Relaxed structures: Pd12Sn3Bi

One point defect at a time was put into Pd12Sn3Bi: Pd vacancy (site 1 of 5); Pd-on-Sn antisite (site 2 of 2); Pd interstitial. The perfect cell has 32 atoms. Its lattice was held, and the atoms relaxed.

Pd12Sn3Bi (P4/mmm), relaxed in r2SCAN:
{"group": "P4/mmm", "cell": {"a": 4.028, "c": 16.091}, "sites": [["Bi", "1d", 0.5, 0.5, 0.5], ["Pd", "1a", 0, 0, 0], ["Pd", "1b", 0, 0, 0.5], ["Pd", "2g", 0, 0, 0.2476], ["Pd", "4i", 0, 0.5, 0.1236], ["Pd", "4i", 0, 0.5, 0.3694], ["Sn", "1c", 0.5, 0.5, 0], ["Sn", "2h", 0.5, 0.5, 0.2453]]}

Pd12Sn3Bi (P4/mmm), relaxed in PBEsol:
{"group": "P4/mmm", "cell": {"a": 3.998, "c": 15.972}, "sites": [["Bi", "1d", 0.5, 0.5, 0.5], ["Pd", "1a", 0, 0, 0], ["Pd", "1b", 0, 0, 0.5], ["Pd", "2g", 0, 0, 0.248], ["Pd", "4i", 0, 0.5, 0.1237], ["Pd", "4i", 0, 0.5, 0.3699], ["Sn", "1c", 0.5, 0.5, 0], ["Sn", "2h", 0.5, 0.5, 0.2455]]}

A neutral Pd vacancy (site 1 of 5) in Pd12Sn3Bi (P4/mmm), 32-atom cell, relaxed in r2SCAN:
{"group": "I4/mmm", "cell": {"a": 5.696, "c": 32.182}, "sites": [["Bi", "4d", 0, 0.5, 0.25], ["Pd", "2b", 0, 0, 0.5], ["Pd", "4e", 0, 0, 0.1225], ["Pd", "4e", 0, 0, 0.2498], ["Pd", "4e", 0, 0, 0.3768], ["Pd", "16m", 0.2482, 0.2482, 0.06], ["Pd", "16m", 0.2498, 0.2498, 0.1842], ["Sn", "4c", 0, 0.5, 0], ["Sn", "8g", 0, 0.5, 0.1218]]}

A neutral Pd vacancy (site 1 of 5) in Pd12Sn3Bi (P4/mmm), 32-atom cell, relaxed in PBEsol:
{"group": "I4/mmm", "cell": {"a": 5.653, "c": 31.943}, "sites": [["Bi", "4d", 0, 0.5, 0.25], ["Pd", "2b", 0, 0, 0.5], ["Pd", "4e", 0, 0, 0.1227], ["Pd", "4e", 0, 0, 0.2499], ["Pd", "4e", 0, 0, 0.3766], ["Pd", "16m", 0.2484, 0.2484, 0.0602], ["Pd", "16m", 0.2498, 0.2498, 0.1845], ["Sn", "4c", 0, 0.5, 0], ["Sn", "8g", 0, 0.5, 0.1219]]}

A neutral Pd-on-Sn antisite (site 2 of 2) in Pd12Sn3Bi (P4/mmm), 32-atom cell, relaxed in r2SCAN:
{"group": "I4mm", "cell": {"a": 5.696, "c": 32.182}, "sites": [["Bi", "2a", 0, 0, 0.2476], ["Bi", "2a", 0, 0, 0.7472], ["Pd", "2a", 0, 0, 0.1234], ["Pd", "4b", 0, 0.5, 0.1235], ["Pd", "4b", 0, 0.5, 0.2513], ["Pd", "4b", 0, 0.5, 0.3764], ["Pd", "4b", 0, 0.5, 0.4999], ["Pd", "8c", 0.2493, 0.2493, 0.0619], ["Pd", "8c", 0.2494, 0.2494, 0.4385], ["Pd", "8c", 0.2495, 0.2495, 0.8153], ["Pd", "8c", 0.2499, 0.2499, 0.6844], ["Sn", "2a", 0, 0, 0.0013], ["Sn", "2a", 0, 0, 0.3771], ["Sn", "2a", 0, 0, 0.5019], ["Sn", "2a", 0, 0, 0.6219], ["Sn", "2a", 0, 0, 0.8775]]}

A neutral Pd-on-Sn antisite (site 2 of 2) in Pd12Sn3Bi (P4/mmm), 32-atom cell, relaxed in PBEsol:
{"group": "I4mm", "cell": {"a": 5.653, "c": 31.943}, "sites": [["Bi", "2a", 0, 0, 0.2481], ["Bi", "2a", 0, 0, 0.7473], ["Pd", "2a", 0, 0, 0.1235], ["Pd", "4b", 0, 0.5, 0.1236], ["Pd", "4b", 0, 0.5, 0.2511], ["Pd", "4b", 0, 0.5, 0.3762], ["Pd", "4b", 0, 0.5, 0.4999], ["Pd", "8c", 0.2488, 0.2488, 0.0621], ["Pd", "8c", 0.2493, 0.2493, 0.4385], ["Pd", "8c", 0.2494, 0.2494, 0.815], ["Pd", "8c", 0.2496, 0.2496, 0.1844], ["Sn", "2a", 0, 0, 0.0011], ["Sn", "2a", 0, 0, 0.3769], ["Sn", "2a", 0, 0, 0.502], ["Sn", "2a", 0, 0, 0.6222], ["Sn", "2a", 0, 0, 0.8775]]}

A neutral Pd interstitial in Pd12Sn3Bi (P4/mmm), 32-atom cell, relaxed in r2SCAN:
33
Lattice="-4.0278 4.0278 0 -4.0278 -4.0278 0 4.0278 0 16.0909" pbc="T T T"
Sn -2.02 -2.014 0.002
Pd -4.111 0.155 0.064
Sn -2.188 2.014 0.125
Pd -4.111 3.873 0.064
Pd -4.018 -2.014 1.769
Pd -6.04 0.031 1.971
Pd -2.012 -0.031 1.971
Pd -4.022 2.014 2.167
Sn -1.799 2.014 3.776
Sn -2.001 -2.014 3.925
Pd -3.938 -0.161 3.882
Pd 0.089 0.161 3.882
Pd -3.76 2.014 5.47
Pd -5.895 -0.064 5.774
Pd -1.867 0.064 5.774
Pd -3.917 -2.014 6.022
Bi -1.438 -2.014 7.396
Pd 0.338 -0.171 7.828
Pd -3.69 0.171 7.828
Bi -1.68 2.014 8.3
Pd -3.13 -2.014 9.144
Pd -0.359 -2.014 10.059
Pd 1.737 -0.152 10.378
Pd -2.291 0.152 10.378
Pd -0.496 2.014 11.091
Sn -2.177 -2.014 12.178
Pd -0.261 -0.236 12.327
Pd -4.289 0.236 12.327
Sn -2.477 2.014 12.533
Pd -0.163 2.014 14.03
Pd -2.177 -0.054 14.236
Pd 1.851 0.054 14.236
Pd -0.188 -2.014 14.501

A neutral Pd interstitial in Pd12Sn3Bi (P4/mmm), 32-atom cell, relaxed in PBEsol:
33
Lattice="-3.9976 3.9976 0 -3.9976 -3.9976 0 3.9976 0 15.9715" pbc="T T T"
Sn -2.007 -1.999 0.007
Pd -4.078 0.135 0.064
Sn -2.165 1.999 0.12
Pd -4.078 3.862 0.064
Pd -3.981 -1.999 1.782
Pd -5.991 0.027 1.961
Pd -1.994 -0.027 1.961
Pd -3.993 1.999 2.133
Sn -1.792 1.999 3.759
Sn -1.976 -1.999 3.899
Pd -3.905 -0.14 3.862
Pd 0.092 0.14 3.862
Pd -3.726 1.999 5.469
Pd -5.844 -0.065 5.746
Pd -1.846 0.065 5.746
Pd -3.876 -1.999 5.967
Bi -1.44 -1.999 7.364
Pd 0.318 -0.157 7.764
Pd -3.68 0.157 7.764
Bi -1.696 1.999 8.205
Pd -3.141 -1.999 9.072
Pd -0.345 -1.999 9.983
Pd 1.737 -0.145 10.277
Pd -2.26 0.145 10.277
Pd -0.492 1.999 11.009
Sn -2.156 -1.999 12.091
Pd -0.255 -0.221 12.232
Pd -4.252 0.221 12.232
Sn -2.463 1.999 12.425
Pd -0.16 1.999 13.936
Pd -2.159 -0.05 14.128
Pd 1.838 0.05 14.128
Pd -0.19 -1.999 14.374
